Relaxed structures: ZrTiTe4

One point defect at a time was put into ZrTiTe4: Ti vacancy; N interstitial. The perfect cell has 48 atoms. Its lattice was held, and the atoms relaxed.

A neutral Ti vacancy in ZrTiTe4 (P2/m), 48-atom cell, relaxed in r2SCAN+D3(BJ):
{"group": "C2/m", "cell": {"a": 18.87, "b": 15.543, "c": 13.214, "beta": 134.43}, "sites": [["Te", "4i", 0.1601, 0, 0.5261], ["Te", "4i", 0.1618, 0.5, 0.0289], ["Te", "4i", 0.162, 0, 0.0316], ["Te", "4i", 0.1622, 0.5, 0.5294], ["Te", "8j", 0.0778, 0.3752, 0.7056], ["Te", "8j", 0.0781, 0.1247, 0.7067], ["Te", "8j", 0.0783, 0.1323, 0.2052], ["Te", "8j", 0.0792, 0.3771, 0.2085], ["Te", "8j", 0.1605, 0.2488, 0.5269], ["Te", "8j", 0.1621, 0.252, 0.0284], ["Ti", "2b", 0, 0.5, 0], ["Ti", "2c", 0, 0, 0.5], ["Ti", "2d", 0, 0.5, 0.5], ["Ti", "4g", 0, 0.2501, 0], ["Ti", "4h", 0, 0.2522, 0.5], ["Zr", "8j", 0.2453, 0.1238, 0.2454], ["Zr", "8j", 0.2487, 0.1252, 0.7481]]}

A neutral Ti vacancy in ZrTiTe4 (P2/m), 48-atom cell, relaxed in rVV10:
{"group": "C2/m", "cell": {"a": 19.037, "b": 15.702, "c": 13.301, "beta": 134.27}, "sites": [["Te", "4i", 0.1604, 0, 0.5249], ["Te", "4i", 0.1621, 0, 0.0301], ["Te", "4i", 0.1621, 0.5, 0.028], ["Te", "4i", 0.1624, 0.5, 0.528], ["Te", "8j", 0.0779, 0.1306, 0.2057], ["Te", "8j", 0.0779, 0.3752, 0.7072], ["Te", "8j", 0.0784, 0.1247, 0.7081], ["Te", "8j", 0.079, 0.3768, 0.2093], ["Te", "8j", 0.1607, 0.2488, 0.5254], ["Te", "8j", 0.1624, 0.2518, 0.0275], ["Ti", "2b", 0, 0.5, 0], ["Ti", "2c", 0, 0, 0.5], ["Ti", "2d", 0, 0.5, 0.5], ["Ti", "4g", 0, 0.2493, 0], ["Ti", "4h", 0, 0.2523, 0.5], ["Zr", "8j", 0.2455, 0.1238, 0.2457], ["Zr", "8j", 0.2487, 0.1253, 0.7479]]}

A neutral N interstitial in ZrTiTe4 (P2/m), 48-atom cell, relaxed in r2SCAN+D3(BJ):
49
Lattice="6.729 -7.7717 6.6134 -6.729 -7.7717 -6.6134 6.7449 7.7717 -6.6009" pbc="T T T"
Te -1.107 -1.863 -11.511
Te 1.215 -1.986 -8.356
Te -2.325 -3.953 -8.254
Te 4.405 -3.889 -8.283
Te 4.474 -0.035 -8.306
Te 4.474 3.9 -8.306
Zr 0.011 -7.772 -6.572
Ti 3.369 -5.839 -6.587
Zr 0.011 -3.905 -6.572
Ti 3.452 -1.983 -6.598
Zr 0.065 -0.047 -6.636
Ti 3.409 1.933 -6.624
Ti -3.455 -5.839 -6.503
Te 2.352 -7.788 -4.892
Te 2.352 -3.889 -4.892
Te 5.622 -2.043 -4.898
Te 2.375 -0.01 -4.943
Te 5.59 1.933 -4.858
Te -1.142 -9.745 -4.834
Te -4.381 -7.887 -4.799
Te -1.137 -5.839 -4.776
Te 5.533 -5.839 -4.843
Te -1.142 -1.933 -4.834
Te 1.246 -9.75 -1.76
Te 1.192 -5.839 -1.756
Te 7.979 -5.839 -1.764
Te 1.246 -1.927 -1.76
Te 4.442 -7.789 -1.676
Te 4.442 -3.889 -1.676
Te 7.944 -1.919 -1.743
Te 11.134 -0.017 -1.67
Te 7.92 1.933 -1.735
Te 4.404 0.048 -1.641
N 1.439 -13.61 -0.379
Zr 0.157 -15.341 -0.12
Zr 0.157 -11.88 -0.12
Ti 3.373 -9.753 0.032
Zr 0.018 -7.816 0.003
Ti 3.351 -5.839 -0.041
Zr 0.018 -3.861 0.003
Zr 6.794 -3.859 -0.022
Ti 3.373 -1.925 0.032
Ti 10.181 -1.922 0.015
Te 2.327 -7.772 1.693
Te 5.542 -5.839 1.703
Te 2.327 -3.905 1.693
Te 9.104 -3.895 1.671
Te 2.348 -11.562 1.814
Te 7.407 -5.839 4.22

A neutral N interstitial in ZrTiTe4 (P2/m), 48-atom cell, relaxed in rVV10:
49
Lattice="6.8058 -7.8511 6.6546 -6.8058 -7.8511 -6.6546 6.8257 7.8511 -6.646" pbc="T T T"
Te -1.119 -1.89 -11.557
Te 4.464 -3.928 -8.353
Te 1.232 -2.006 -8.437
Te 4.534 -0.036 -8.376
Te 4.534 3.942 -8.376
Te -2.344 -3.987 -8.336
Zr 0.069 -0.052 -6.687
Ti 3.448 1.953 -6.668
Zr 0.015 -7.852 -6.625
Ti -3.489 -5.898 -6.572
Ti 3.408 -5.898 -6.627
Zr 0.015 -3.945 -6.625
Ti 3.503 -2.008 -6.64
Te 2.401 -0.013 -4.963
Te -1.147 -9.844 -4.852
Te 2.372 -7.868 -4.907
Te 2.372 -3.928 -4.907
Te 5.686 -2.055 -4.902
Te -1.147 -1.953 -4.852
Te 5.658 1.953 -4.869
Te -4.42 -7.972 -4.808
Te -1.156 -5.898 -4.804
Te 5.59 -5.898 -4.838
Te 1.25 -9.854 -1.784
Te 1.197 -5.898 -1.789
Te 8.074 -5.898 -1.8
Te 1.25 -1.943 -1.784
Te 8.038 -1.94 -1.782
Te 8.017 1.953 -1.774
Te 4.495 -7.872 -1.712
Te 4.495 -3.925 -1.712
Te 4.462 0.042 -1.682
Te 11.27 -0.017 -1.699
N 1.45 -13.75 -0.329
Zr 0.155 -15.497 -0.099
Zr 0.155 -12.002 -0.099
Ti 3.389 -5.898 -0.056
Ti 3.407 -9.855 0.029
Zr 0.02 -7.893 0.008
Zr 0.02 -3.903 0.008
Zr 6.875 -3.894 -0.033
Ti 3.407 -1.942 0.029
Ti 10.308 -1.938 0.014
Te 2.354 -7.85 1.719
Te 5.601 -5.898 1.711
Te 2.354 -3.947 1.719
Te 9.207 -3.933 1.692
Te 2.386 -11.675 1.846
Te 7.502 -5.898 4.24
